Relaxed structures: InGa3N4

In InGa3N4, every N atom was replaced by P, As or Sb. Each began in the structure of InGa3N4, and the atoms and the lattice relaxed within its symmetry.

InGa3Sb4 (P3m1), relaxed in PBE (VASP):
{"group": "P3m1", "cell": {"a": 4.458, "c": 29.407}, "sites": [["Ga", "1b", "1/3", "2/3", 0.2533], ["Ga", "1b", "1/3", "2/3", 0.4965], ["Ga", "1c", "2/3", "1/3", 0.1316], ["Ga", "1c", "2/3", "1/3", 0.3749], ["Ga", "1c", "2/3", "1/3", 0.6184], ["Ga", "1c", "2/3", "1/3", 0.8751], ["In", "1b", "1/3", "2/3", 0.0044], ["In", "1b", "1/3", "2/3", 0.7478], ["Sb", "1b", "1/3", "2/3", 0.1017], ["Sb", "1b", "1/3", "2/3", 0.3453], ["Sb", "1b", "1/3", "2/3", 0.5887], ["Sb", "1b", "1/3", "2/3", 0.8452], ["Sb", "1c", "2/3", "1/3", 0.2235], ["Sb", "1c", "2/3", "1/3", 0.467], ["Sb", "1c", "2/3", "1/3", 0.7101], ["Sb", "1c", "2/3", "1/3", 0.9667]]}
